Relaxed structures from a DFT study of Cl on N's site in BN (P63/mmc)

They can include metastable forms and reference structures, such as a clean host or a free molecule. Learned potentials proposed many of the starting structures, and made any amorphous part.

A periodic cell (B48ClN47, charge +2), relaxed in r2SCAN+rVV10:
96
Lattice="3.7508 -6.4965 6.5286 -7.5016 0 6.5286 -5.001 -8.662 0" pbc="T T T"
B -3.75 -9.386 1.621
N -6.252 -7.94 1.624
N -3.75 -7.941 1.64
B -5.001 -7.219 1.616
B -2.499 -7.218 1.634
N -5.001 -5.775 1.63
N -2.5 -5.775 1.626
B -3.749 -5.052 1.607
B -1.249 -5.052 1.634
N -3.751 -3.61 1.602
N -1.25 -3.611 1.607
B -2.499 -2.888 1.591
B 0 -2.889 1.619
N -2.501 -1.444 1.594
N 0 -1.445 1.616
B -1.25 -0.724 1.599
B -7.538 -10.13 4.742
B -3.746 -3.562 4.748
N -2.493 -2.889 4.747
N -4.995 -11.553 4.838
B -2.45 -10.151 4.833
B -4.996 -10.139 4.829
N -8.762 -9.383 4.762
N -6.262 -9.418 4.786
N -3.727 -9.428 4.844
N -1.232 -9.39 4.847
B -1.184 -7.955 4.845
B -8.814 -7.947 4.778
N -7.55 -7.205 4.79
N -2.449 -7.211 4.85
B -7.54 -5.75 4.826
B -2.467 -5.757 4.838
N -1.241 -5.05 4.847
N -6.285 -5.012 4.801
N -3.725 -5.022 4.794
B -1.243 -3.61 4.81
B -6.274 -3.548 4.795
N -5.004 -2.875 4.772
B -5.017 -1.432 4.804
B -3.739 -12.282 4.874
N -2.489 -11.567 4.862
B -6.483 -8.064 4.892
B -3.512 -8.075 4.941
N 0.024 -7.213 4.884
B 0.017 -5.773 4.888
B -5.008 -5.509 4.902
N 1.254 -5.051 4.911
Cl -5.005 -7.215 5.694
B -3.752 -13.714 8.131
N -6.252 -12.271 8.145
N -3.751 -12.271 8.149
B 0 -7.218 8.13
N -0.001 -5.774 8.132
B -7.501 -11.55 8.166
B -5.002 -11.55 8.16
B -2.501 -11.549 8.151
N -10.002 -10.106 8.161
N -7.501 -10.105 8.183
N -5.001 -10.104 8.212
N -2.501 -10.105 8.179
B -8.752 -9.385 8.18
B -1.249 -9.383 8.154
N -8.75 -7.941 8.197
N -1.252 -7.94 8.162
B -2.496 -7.217 8.245
N -7.499 -5.776 8.222
N -2.502 -5.775 8.206
B -1.25 -5.051 8.153
N -6.251 -3.611 8.187
N -3.751 -3.61 8.183
B -5 -2.887 8.178
B -6.253 -9.388 8.258
B -3.749 -9.387 8.251
N -6.251 -7.941 8.34
N -3.75 -7.941 8.327
B -7.504 -7.218 8.265
N -5 -5.775 8.341
B -6.252 -5.05 8.263
B -3.748 -5.049 8.258
B -5 -7.218 8.412
B -7.516 -14.438 11.412
N -8.753 -13.717 11.45
N -6.272 -13.71 11.367
B -8.74 -12.284 11.421
B -6.263 -12.269 11.395
N -7.499 -11.551 11.417
N -5.01 -11.541 11.389
B -7.484 -10.114 11.412
B -5.007 -10.093 11.41
N -6.247 -9.38 11.433
N -3.763 -9.364 11.388
B -6.232 -7.939 11.442
B -3.755 -7.923 11.426
N -2.503 -7.214 11.402
N -4.997 -7.21 11.462
B -4.998 -5.772 11.457

A periodic cell (B48ClN47), relaxed in r2SCAN+rVV10:
96
Lattice="3.7508 -6.4965 6.5286 -7.5016 0 6.5286 -5.001 -8.662 0" pbc="T T T"
B -3.747 -9.387 1.516
N -6.257 -7.944 1.484
N -3.744 -7.943 1.481
B -5 -7.221 1.506
N -5.003 -5.776 1.535
N -2.506 -1.448 1.53
N 0.002 -1.45 1.511
B -1.252 -0.727 1.498
B -2.492 -7.222 1.552
N -2.495 -5.777 1.555
B -3.75 -5.057 1.55
B -1.242 -5.06 1.632
N -3.753 -3.612 1.577
N -1.247 -3.615 1.583
B -2.5 -2.892 1.556
B 0.004 -2.893 1.595
B -6.079 -7.979 4.351
B -3.895 -7.993 4.392
N -6.211 -9.411 4.547
N -7.379 -7.218 4.528
N -2.587 -7.235 4.536
B -4.994 -10.168 4.643
N -3.768 -9.428 4.591
B -7.469 -10.103 4.693
N -8.709 -9.374 4.75
B -1.311 -7.952 4.736
B -8.661 -7.931 4.703
B -7.463 -5.786 4.733
B -2.509 -5.804 4.711
N -4.994 -11.593 4.812
B -2.508 -10.121 4.757
N -1.262 -9.396 4.789
N -1.257 -5.084 4.818
N -6.236 -5.028 4.836
N -3.733 -5.037 4.789
B -3.732 -3.587 4.784
B -1.247 -3.64 4.804
N -2.479 -2.888 4.758
B -3.742 -12.3 4.894
N -2.496 -11.566 4.875
N -0.037 -7.24 4.888
B -0.004 -5.799 4.896
B -6.233 -3.578 4.862
N -4.977 -2.866 4.85
B -4.97 -1.421 4.858
B -4.982 -5.649 5.043
N 1.254 -5.078 4.97
Cl -4.961 -7.041 6.227
B -3.757 -13.715 8.062
N -3.755 -12.269 8.105
B -2.502 -11.549 8.125
N -9.998 -10.111 8.104
B -0.008 -7.222 8.12
N -0.009 -5.778 8.106
N -6.255 -12.274 8.186
B -7.502 -11.55 8.222
B -5.003 -11.547 8.186
N -7.498 -10.105 8.232
N -2.506 -10.105 8.23
B -8.748 -9.386 8.166
B -1.253 -9.386 8.186
N -8.742 -7.942 8.171
N -1.258 -7.942 8.228
B -1.258 -5.058 8.202
N -6.249 -3.613 8.242
B -4.998 -2.889 8.212
N -5.002 -10.104 8.316
N -7.494 -5.778 8.317
N -3.751 -3.614 8.28
B -6.253 -9.381 8.38
B -3.75 -9.382 8.389
B -7.498 -7.224 8.363
B -2.503 -7.225 8.406
N -2.508 -5.779 8.357
B -6.246 -5.05 8.426
B -3.757 -5.051 8.452
N -6.261 -7.947 8.577
N -3.743 -7.949 8.604
B -5.003 -7.216 8.661
N -5.004 -5.755 8.668
N -6.187 -13.717 11.364
B -8.738 -12.279 11.449
B -6.222 -12.276 11.384
N -7.484 -11.559 11.423
N -4.967 -11.559 11.365
B -7.502 -10.113 11.412
B -4.985 -10.113 11.445
B -7.457 -14.431 11.455
N -8.724 -13.722 11.502
N -6.247 -9.397 11.472
N -3.737 -9.379 11.457
B -6.267 -7.952 11.483
B -3.738 -7.934 11.496
N -5.002 -7.228 11.534
N -2.475 -7.212 11.47
B -4.985 -5.785 11.519

A periodic cell (B48ClN47, charge -2), relaxed in r2SCAN+rVV10:
96
Lattice="3.7508 -6.4965 6.5286 -7.5016 0 6.5286 -5.001 -8.662 0" pbc="T T T"
B -3.734 -9.373 1.544
N -6.249 -7.935 1.485
N -3.736 -7.929 1.501
B -4.993 -7.21 1.537
N -2.492 -1.441 1.536
N 0.014 -1.437 1.536
B -1.239 -0.716 1.513
B -2.482 -7.215 1.593
N -4.992 -5.766 1.565
N -2.486 -5.769 1.601
B -3.738 -5.048 1.604
N -3.741 -3.602 1.616
N -1.234 -3.604 1.63
B -2.486 -2.884 1.592
B 0.025 -2.885 1.63
B -1.234 -5.051 1.695
B -3.976 -7.988 4.43
B -6.001 -7.964 4.461
N -2.626 -7.244 4.537
B -5.004 -10.188 4.621
N -6.213 -9.424 4.563
N -3.78 -9.449 4.573
B -7.472 -10.102 4.669
B -2.529 -10.136 4.723
N -8.71 -9.36 4.736
B -1.356 -7.954 4.725
B -8.628 -7.907 4.729
N -7.329 -7.189 4.653
B -2.565 -5.797 4.701
N -1.277 -5.095 4.722
B -1.269 -3.653 4.728
N -2.491 -2.887 4.68
B -3.755 -12.317 4.828
N -5.008 -11.616 4.754
N -2.504 -11.584 4.823
N -1.282 -9.405 4.773
B -0.03 -5.805 4.828
B -3.737 -3.606 4.83
N -0.065 -7.248 4.866
N 1.239 -5.091 4.9
N -3.751 -5.033 4.878
B -4.971 -1.421 4.878
B -7.364 -5.764 5.015
N -4.98 -2.859 4.98
B -6.234 -3.594 5.14
N -6.196 -5.001 5.418
B -4.764 -5.393 5.945
Cl -4.957 -7.357 6.228
B -3.958 -5.107 7.655
N -2.551 -5.808 7.875
B -1.306 -5.076 7.941
B -3.758 -13.711 8.033
N -6.258 -12.277 7.988
B -7.526 -11.565 8.049
N -0.014 -5.774 8.015
N -3.766 -3.599 7.976
N -3.75 -12.264 8.083
B -5.012 -11.55 8.13
N -9.991 -10.091 8.114
B 0 -7.214 8.077
B -4.981 -2.884 8.123
B -2.495 -11.545 8.153
N -7.494 -10.107 8.205
B -8.737 -9.379 8.168
B -1.243 -9.375 8.216
N -8.731 -7.933 8.204
N -1.246 -7.934 8.196
B -2.515 -7.199 8.234
N -4.993 -10.108 8.338
N -2.492 -10.105 8.268
N -6.24 -3.606 8.252
B -6.251 -9.387 8.401
B -3.737 -9.371 8.427
B -7.486 -7.222 8.421
N -7.502 -5.774 8.396
B -6.235 -5.06 8.436
N -6.263 -7.961 8.642
N -3.721 -7.941 8.609
B -4.999 -7.198 8.644
N -5.009 -5.769 8.607
B -7.457 -14.428 11.411
N -8.731 -13.728 11.445
N -6.177 -13.711 11.36
B -8.739 -12.29 11.389
B -6.198 -12.269 11.407
N -7.481 -11.561 11.4
B -7.517 -10.115 11.403
B -4.996 -5.793 11.437
N -4.937 -11.558 11.488
B -4.986 -10.115 11.529
N -6.261 -9.402 11.493
N -3.744 -9.374 11.548
B -6.29 -7.956 11.465
B -3.745 -7.935 11.489
N -5.018 -7.235 11.499
N -2.481 -7.205 11.452

A periodic cell (B48ClN47, charge -1, atomic moments summing to 0.5 μB), relaxed in r2SCAN+rVV10:
96
Lattice="3.7508 -6.4965 6.5286 -7.5016 0 6.5286 -5.001 -8.662 0" pbc="T T T"
N -6.252 -7.953 1.511
N -3.744 -7.955 1.523
B -4.998 -7.227 1.512
N -5.001 -5.782 1.457
N -2.49 -5.788 1.531
B -3.747 -5.064 1.494
N -3.752 -3.616 1.482
B -2.498 -2.901 1.536
N -2.502 -1.456 1.539
B -1.248 -0.734 1.545
B -3.747 -9.398 1.59
B -2.493 -7.232 1.577
N -1.245 -3.626 1.611
N 0.004 -1.463 1.578
B -1.239 -5.071 1.664
B 0.007 -2.907 1.674
N -6.271 -4.98 4.33
N -3.709 -5.009 4.333
B -3.723 -3.587 4.519
N -6.192 -9.436 4.63
B -7.438 -5.775 4.61
B -2.544 -5.805 4.633
B -4.996 -5.613 4.605
B -6.249 -3.568 4.564
N -4.979 -2.861 4.61
B -4.989 -10.206 4.717
B -7.452 -10.11 4.695
N -3.766 -9.466 4.687
B -5.951 -7.985 4.667
B -3.999 -8.014 4.7
N -2.652 -7.251 4.741
N -7.316 -7.222 4.711
N -2.472 -2.895 4.671
N -4.997 -11.633 4.85
B -2.515 -10.149 4.829
N -8.694 -9.376 4.779
B -8.612 -7.929 4.81
N -1.274 -5.107 4.814
B -1.255 -3.664 4.78
B -4.959 -1.429 4.79
N -2.494 -11.597 4.936
N -1.273 -9.411 4.874
B -1.357 -7.962 4.86
B -3.744 -12.329 4.953
N -0.058 -7.257 4.952
B -0.023 -5.815 4.952
N 1.247 -5.104 5.041
Cl -5.001 -6.108 6.328
N -3.757 -12.28 8.045
B -2.503 -11.553 8.032
B -3.753 -13.725 8.067
B -5.004 -11.558 8.139
N -2.509 -10.104 8.056
B -1.255 -9.389 8.063
N -1.259 -7.945 8.15
B -0.005 -7.228 8.111
N -0.007 -5.785 8.129
N -6.256 -12.284 8.209
N -9.999 -10.125 8.184
N -7.501 -10.12 8.244
N -5.003 -10.113 8.218
B -8.75 -9.397 8.21
B -3.754 -9.383 8.232
N -8.743 -7.953 8.206
B -1.259 -5.067 8.243
B -7.507 -11.566 8.274
B -6.25 -9.39 8.313
B -2.505 -7.23 8.348
B -5.002 -2.904 8.328
B -7.497 -7.232 8.377
N -7.498 -5.787 8.408
N -2.503 -5.786 8.425
N -6.251 -3.629 8.379
N -3.754 -3.628 8.407
N -6.251 -7.956 8.506
N -3.75 -7.955 8.466
B -4.999 -7.228 8.637
B -6.244 -5.07 8.567
B -3.758 -5.069 8.584
N -5.001 -5.78 8.868
N -4.961 -11.565 11.31
N -3.743 -9.371 11.33
N -6.164 -13.725 11.432
B -6.208 -12.282 11.414
B -7.508 -10.124 11.446
B -4.983 -10.119 11.369
B -7.439 -14.443 11.501
B -8.732 -12.299 11.509
N -7.479 -11.571 11.461
N -6.25 -9.408 11.462
B -6.28 -7.965 11.51
B -3.739 -7.94 11.469
N -2.468 -7.223 11.462
N -8.714 -13.741 11.566
N -5.008 -7.244 11.57
B -4.985 -5.803 11.57

A periodic cell (B48ClN47, charge +1, atomic moments summing to 0.5 μB), relaxed in r2SCAN+rVV10:
96
Lattice="3.7508 -6.4965 6.5286 -7.5016 0 6.5286 -5.001 -8.662 0" pbc="T T T"
N -6.254 -7.941 1.528
N -3.748 -7.941 1.543
B -5.001 -7.22 1.543
B -1.251 -0.723 1.535
B -3.749 -9.386 1.557
B -2.497 -7.219 1.587
N -5.002 -5.775 1.57
N -2.499 -5.776 1.591
B -3.751 -5.054 1.575
B -1.248 -5.054 1.63
N -3.753 -3.61 1.591
N -1.25 -3.611 1.592
B -2.501 -2.889 1.573
B 0.001 -2.889 1.599
N -2.503 -1.445 1.558
N 0.001 -1.445 1.552
N -6.231 -9.415 4.645
B -6.31 -8.007 4.568
B -7.498 -10.12 4.724
B -4.987 -10.146 4.713
N -3.736 -9.425 4.7
B -3.651 -8.022 4.675
N -7.485 -7.214 4.662
N -2.483 -7.221 4.709
N -4.986 -11.57 4.817
B -2.469 -10.138 4.79
N -8.735 -9.385 4.768
N -1.235 -9.395 4.827
B -1.22 -7.956 4.803
B -8.748 -7.944 4.756
B -7.508 -5.774 4.794
B -2.471 -5.779 4.799
N -6.258 -5.035 4.84
N -3.722 -5.04 4.818
B -6.251 -3.575 4.847
B -3.735 -3.582 4.789
B -1.234 -3.621 4.818
N -4.989 -2.882 4.83
N -2.482 -2.893 4.768
B -4.989 -1.436 4.844
B -3.733 -12.289 4.878
N -2.483 -11.567 4.864
N 0.011 -7.225 4.899
B 0.017 -5.784 4.901
N -1.238 -5.063 4.855
N 1.262 -5.063 4.937
B -4.991 -5.598 4.972
Cl -4.983 -7.213 5.948
B -3.753 -13.715 8.085
N -3.753 -12.27 8.122
B -2.502 -11.549 8.132
N -9.999 -10.107 8.127
B -0.002 -7.219 8.124
N -0.004 -5.775 8.117
N -6.252 -12.271 8.166
B -7.5 -11.549 8.193
B -5.002 -11.547 8.173
N -7.499 -10.105 8.212
N -2.503 -10.105 8.206
B -8.75 -9.384 8.173
B -1.251 -9.383 8.172
N -8.747 -7.94 8.185
N -1.254 -7.94 8.197
B -1.252 -5.053 8.175
N -6.25 -3.611 8.2
N -3.75 -3.611 8.222
B -5 -2.888 8.185
N -5.001 -10.102 8.267
B -6.253 -9.384 8.32
B -3.748 -9.384 8.321
B -7.502 -7.22 8.309
B -2.499 -7.22 8.322
N -7.499 -5.776 8.261
N -2.503 -5.776 8.271
B -6.251 -5.049 8.323
B -3.75 -5.049 8.334
N -6.255 -7.942 8.454
N -3.747 -7.943 8.463
B -5.001 -7.217 8.529
N -5.002 -5.768 8.464
B -7.487 -14.441 11.441
N -6.234 -13.72 11.382
B -8.733 -12.285 11.437
B -6.241 -12.278 11.405
N -7.487 -11.557 11.432
N -4.99 -11.554 11.399
B -7.484 -10.117 11.425
B -4.992 -10.108 11.444
N -3.746 -9.378 11.436
N -2.484 -7.22 11.442
N -8.735 -13.724 11.475
N -6.239 -9.39 11.466
B -6.238 -7.948 11.473
B -3.74 -7.934 11.468
N -4.99 -7.222 11.501
B -4.987 -5.78 11.488

A periodic cell (B48ClN47, charge +1, atomic moments summing to 0.5 μB), relaxed in r2SCAN+rVV10:
96
Lattice="3.7508 -6.4965 6.5286 -7.5016 0 6.5286 -5.001 -8.662 0" pbc="T T T"
B -4.971 -7.253 1.246
N -3.716 -7.978 1.327
B -3.724 -5.085 1.449
N -2.477 -5.81 1.531
N 0.029 -1.478 1.52
B -1.222 -0.757 1.46
B -1.224 -5.089 1.633
N -3.722 -3.646 1.563
N -1.224 -3.645 1.63
B -2.471 -2.92 1.595
B 0.026 -2.922 1.617
N -2.47 -1.476 1.569
Cl -4.961 -7.181 3.847
B -3.775 -12.266 4.893
N -2.52 -11.552 4.886
N -1.267 -9.384 4.95
B -3.618 -8.019 4.854
N -0.006 -7.211 4.937
B -0.014 -5.769 4.916
B -5.024 -5.599 4.85
N 1.226 -5.043 4.855
B -5.031 -1.433 4.935
N -5.027 -11.54 4.969
B -2.502 -10.126 4.96
N -8.781 -9.379 5.008
N -3.77 -9.395 4.996
B -8.797 -7.938 5.011
B -1.228 -7.947 4.998
N -2.492 -7.209 5.021
B -7.546 -5.775 5.043
B -2.503 -5.758 4.994
N -6.29 -5.037 4.988
N -3.76 -5.029 5.028
N -1.27 -5.046 4.961
B -6.288 -3.576 4.978
B -3.769 -3.571 5.033
B -1.272 -3.602 4.99
N -5.028 -2.879 4.979
N -2.52 -2.876 5.027
B -7.538 -10.101 5.076
B -5.037 -10.11 5.071
N -6.282 -9.391 5.223
N -7.553 -7.21 5.197
B -6.391 -7.989 5.481
N -2.474 -14.473 7.847
N -1.224 -12.299 7.827
B -3.722 -13.752 7.995
B -2.472 -11.581 7.985
B -11.221 -9.42 8.003
B -9.973 -7.254 8.02
N -3.719 -12.308 8.059
N -9.977 -10.14 8.144
N -2.47 -10.142 8.113
B -1.219 -9.418 8.122
B 0.031 -7.253 8.127
N 0.033 -5.809 8.114
N -6.219 -12.306 8.208
B -7.471 -11.585 8.235
B -4.969 -11.585 8.177
N -4.972 -10.142 8.235
B -8.726 -9.42 8.197
B -3.72 -9.421 8.203
N -8.732 -7.975 8.185
N -3.723 -7.977 8.23
N -1.22 -7.975 8.169
B -2.472 -7.254 8.207
N -7.477 -5.809 8.233
N -4.974 -5.811 8.241
N -2.47 -5.81 8.209
B -6.223 -5.086 8.234
B -3.723 -5.089 8.23
B -1.218 -5.088 8.184
N -6.225 -3.642 8.194
N -3.722 -3.644 8.223
B -4.973 -2.922 8.194
N -7.476 -10.141 8.259
B -6.225 -9.421 8.282
N -6.23 -7.977 8.311
B -7.481 -7.253 8.258
B -4.975 -7.255 8.261
N -8.774 -13.713 11.332
B -7.527 -14.434 11.357
N -6.277 -13.711 11.401
B -8.77 -12.273 11.367
B -6.277 -12.27 11.408
N -7.522 -11.547 11.377
B -7.516 -10.108 11.419
B -5.025 -10.103 11.433
N -6.271 -9.382 11.415
B -6.261 -7.939 11.414
B -3.775 -7.929 11.392
N -5.021 -7.21 11.368
N -2.523 -7.214 11.38
B -5.025 -5.768 11.355
N -5.024 -11.548 11.459
N -3.779 -9.373 11.45

A periodic cell (B48ClN47), relaxed in r2SCAN+rVV10:
96
Lattice="3.7508 -6.4965 6.5286 -7.5016 0 6.5286 -5.001 -8.662 0" pbc="T T T"
B -3.757 -9.403 1.533
N -6.265 -7.961 1.485
N -3.756 -7.959 1.494
B -5.01 -7.236 1.494
B -2.503 -7.239 1.548
N -5.011 -5.79 1.496
N -2.503 -5.795 1.532
B -3.758 -5.072 1.518
N -3.764 -3.627 1.544
B -2.511 -2.909 1.539
N -2.515 -1.464 1.527
N -0.008 -1.467 1.522
B -1.261 -0.745 1.502
B -1.251 -5.076 1.608
N -1.258 -3.632 1.566
B -0.006 -2.911 1.592
B -6.226 -7.901 4.365
N -6.237 -9.346 4.531
N -7.478 -7.194 4.579
N -2.523 -7.187 4.591
B -2.5 -5.749 4.636
N -3.76 -5.055 4.564
B -7.5 -10.076 4.663
B -5.008 -10.093 4.665
N -3.778 -9.354 4.685
B -8.735 -7.922 4.742
B -3.799 -7.9 4.675
B -7.512 -5.757 4.72
B -5.013 -5.809 4.659
N -6.258 -5.06 4.715
B -3.761 -3.602 4.679
B -1.258 -3.592 4.748
N -2.504 -2.867 4.692
N -5.011 -11.531 4.786
B -2.519 -10.074 4.793
N -8.749 -9.364 4.75
N -1.265 -9.362 4.827
B -1.277 -7.921 4.763
N -1.253 -5.034 4.767
B -6.249 -3.61 4.821
N -5.003 -2.878 4.793
B -5 -1.431 4.848
B -3.76 -12.249 4.879
N -2.512 -11.522 4.874
N -0.023 -7.2 4.889
B -0.007 -5.756 4.878
N 1.242 -5.031 4.957
Cl -4.773 -7.075 6.211
B -3.767 -13.734 8.055
N -3.765 -12.289 8.096
B -2.512 -11.566 8.1
N -10.008 -10.127 8.121
B -0.017 -7.238 8.12
N -0.02 -5.794 8.111
N -6.263 -12.29 8.193
B -7.511 -11.568 8.228
B -5.011 -11.564 8.185
N -7.505 -10.122 8.234
N -2.512 -10.123 8.209
B -8.757 -9.404 8.171
B -1.262 -9.401 8.169
N -8.752 -7.96 8.166
N -1.267 -7.958 8.227
B -1.269 -5.073 8.211
N -6.258 -3.632 8.235
B -5.009 -2.907 8.217
N -5.009 -10.122 8.316
B -7.506 -7.243 8.337
N -7.504 -5.798 8.287
N -3.76 -3.631 8.285
B -6.259 -9.398 8.367
B -3.755 -9.404 8.393
B -2.512 -7.244 8.422
N -2.515 -5.798 8.373
B -6.256 -5.071 8.396
B -3.764 -5.069 8.447
N -6.265 -7.961 8.541
N -3.747 -7.974 8.627
B -5.007 -7.237 8.65
N -5.015 -5.777 8.639
N -6.238 -13.7 11.402
B -6.257 -12.256 11.416
N -7.509 -11.531 11.446
N -5.006 -11.538 11.392
B -7.513 -10.086 11.436
B -7.496 -14.42 11.476
N -8.753 -13.697 11.507
B -8.761 -12.251 11.456
B -5.007 -10.095 11.461
N -6.259 -9.368 11.488
N -3.749 -9.383 11.468
B -6.267 -7.923 11.492
B -3.75 -7.934 11.506
N -5.006 -7.207 11.54
N -2.497 -7.205 11.484
B -5.006 -5.759 11.518

A periodic cell (B48ClN47), relaxed in r2SCAN+rVV10:
96
Lattice="3.7508 -6.4965 6.5286 -7.5016 0 6.5286 -5.001 -8.662 0" pbc="T T T"
B -4.999 -7.218 1.147
N -3.735 -7.948 1.179
B -3.754 -5.052 1.386
N 0 -1.438 1.449
B -1.253 -0.718 1.369
N -2.506 -5.778 1.466
N -3.751 -3.612 1.53
N -2.498 -1.441 1.516
B -1.257 -5.055 1.604
N -1.252 -3.608 1.603
B -2.501 -2.886 1.561
B -0.002 -2.88 1.591
Cl -4.996 -7.244 3.579
N 1.249 -5.052 4.821
B -3.754 -12.269 4.871
N -2.51 -11.534 4.856
N -1.262 -9.377 4.945
N -0.014 -7.217 4.916
B -0.002 -5.774 4.9
B -4.99 -1.452 4.926
N -5.003 -11.549 4.959
B -2.517 -10.088 4.976
N -8.74 -9.382 4.986
B -8.732 -7.939 4.985
B -1.271 -7.936 5.006
N -1.25 -5.053 4.982
B -6.243 -3.629 5.024
B -1.25 -3.61 4.993
N -4.997 -2.9 5.006
N -2.498 -2.89 5.047
B -7.492 -10.099 5.067
B -5.004 -10.113 5.087
N -3.776 -9.367 5.13
N -7.478 -7.208 5.13
N -2.526 -7.207 5.148
B -7.509 -5.771 5.074
B -2.494 -5.771 5.112
B -3.753 -3.624 5.08
N -6.231 -9.368 5.166
B -6.207 -7.912 5.195
B -3.8 -7.911 5.187
B -5.002 -5.83 5.243
N -6.248 -5.081 5.161
N -3.754 -5.08 5.189
N -2.512 -14.443 7.7
N -1.25 -12.256 7.715
B -3.748 -13.72 7.913
B -2.494 -11.549 7.932
B -11.248 -9.38 7.919
B -10.003 -7.224 7.932
N -3.744 -12.275 8.001
N -10.006 -10.103 8.096
N -2.497 -10.112 8.107
B -8.754 -9.383 8.149
B -1.248 -9.386 8.116
N -8.758 -7.94 8.115
B 0.003 -7.218 8.099
N 0.005 -5.774 8.074
N -6.246 -12.272 8.201
B -4.992 -11.554 8.154
B -7.5 -11.55 8.231
N -7.504 -10.106 8.23
N -4.997 -10.111 8.229
B -3.746 -9.389 8.211
N -1.246 -7.942 8.181
B -7.507 -7.22 8.216
B -2.498 -7.221 8.237
N -7.509 -5.775 8.221
N -2.497 -5.775 8.247
B -6.256 -5.051 8.249
B -1.245 -5.055 8.181
N -6.256 -3.604 8.203
N -3.752 -3.607 8.243
B -5.004 -2.883 8.191
B -6.25 -9.386 8.253
N -6.256 -7.942 8.282
N -3.748 -7.945 8.276
B -5.002 -7.22 8.28
N -5.004 -5.774 8.29
B -3.751 -5.053 8.266
B -7.492 -14.44 11.336
N -8.747 -13.711 11.297
B -8.756 -12.262 11.334
N -7.501 -11.544 11.344
N -5 -7.224 11.339
B -4.999 -5.777 11.322
N -6.235 -13.716 11.383
B -6.249 -12.271 11.386
B -7.509 -10.101 11.396
B -5 -10.107 11.427
N -6.254 -9.384 11.395
N -3.742 -9.396 11.443
B -6.259 -7.94 11.387
B -3.744 -7.948 11.369
N -2.488 -7.227 11.358
N -5.001 -11.549 11.459

A periodic cell (B48ClN47, charge -1, atomic moments summing to 0.5 μB), relaxed in r2SCAN+rVV10:
96
Lattice="3.7508 -6.4965 6.5286 -7.5016 0 6.5286 -5.001 -8.662 0" pbc="T T T"
B -3.746 -9.392 1.535
N -6.253 -7.948 1.498
N -3.743 -7.948 1.492
B -4.999 -7.223 1.509
N -5 -5.777 1.495
N -2.491 -5.782 1.549
B -3.747 -5.06 1.529
N -3.752 -3.613 1.54
N -2.505 -1.451 1.543
N 0.004 -1.455 1.531
B -1.25 -0.73 1.522
B -2.491 -7.226 1.559
N -1.245 -3.62 1.601
B -2.499 -2.895 1.555
B 0.006 -2.898 1.623
B -1.238 -5.065 1.653
B -5.934 -7.993 4.526
B -4.004 -8.024 4.541
N -6.255 -4.964 4.549
N -3.72 -4.994 4.544
N -3.76 -9.466 4.611
N -6.191 -9.436 4.586
N -2.644 -7.256 4.649
N -7.322 -7.215 4.613
B -7.439 -5.764 4.65
B -4.985 -10.205 4.675
B -7.449 -10.103 4.712
B -2.542 -5.805 4.67
B -4.995 -5.635 4.744
B -6.244 -3.556 4.729
B -3.72 -3.577 4.677
B -2.513 -10.146 4.787
N -8.69 -9.363 4.782
N -1.274 -9.405 4.837
B -1.354 -7.955 4.805
B -8.609 -7.917 4.755
N -1.269 -5.101 4.835
B -1.25 -3.659 4.819
N -2.466 -2.884 4.754
N -4.974 -2.849 4.77
B -3.741 -12.323 4.945
N -4.992 -11.625 4.854
N -2.491 -11.589 4.921
N -0.058 -7.25 4.94
B -0.02 -5.81 4.947
B -4.954 -1.415 4.851
N 1.25 -5.095 5.032
Cl -5.017 -6.596 6.287
B -3.754 -13.721 8.069
N -3.754 -12.274 8.074
B -2.501 -11.551 8.077
N -9.997 -10.118 8.112
N -2.506 -10.104 8.137
B -1.254 -9.387 8.13
B -0.007 -7.224 8.12
N -0.009 -5.78 8.117
N -6.254 -12.279 8.179
B -7.504 -11.559 8.221
B -5.002 -11.553 8.152
N -7.498 -10.112 8.212
B -8.747 -9.391 8.164
N -8.741 -7.947 8.174
N -1.259 -7.944 8.191
B -1.261 -5.063 8.213
B -5 -2.896 8.242
N -5.001 -10.108 8.255
B -6.25 -9.386 8.34
B -3.75 -9.383 8.312
N -6.248 -3.621 8.289
N -3.753 -3.621 8.313
B -7.497 -7.229 8.375
B -2.504 -7.227 8.383
N -7.493 -5.782 8.364
N -2.509 -5.781 8.383
N -3.744 -7.954 8.546
B -6.241 -5.058 8.498
B -3.761 -5.058 8.513
N -6.258 -7.955 8.554
B -5.001 -7.222 8.66
N -5.002 -5.761 8.798
N -4.965 -11.552 11.334
N -6.164 -13.714 11.398
B -6.21 -12.272 11.399
N -7.481 -11.561 11.446
B -7.509 -10.113 11.437
B -4.985 -10.108 11.419
N -3.744 -9.357 11.423
B -7.439 -14.429 11.489
N -8.715 -13.729 11.549
B -8.731 -12.29 11.492
N -6.252 -9.397 11.482
B -6.281 -7.954 11.514
B -3.738 -7.926 11.505
N -2.466 -7.205 11.483
N -5.007 -7.231 11.569
B -4.984 -5.792 11.562
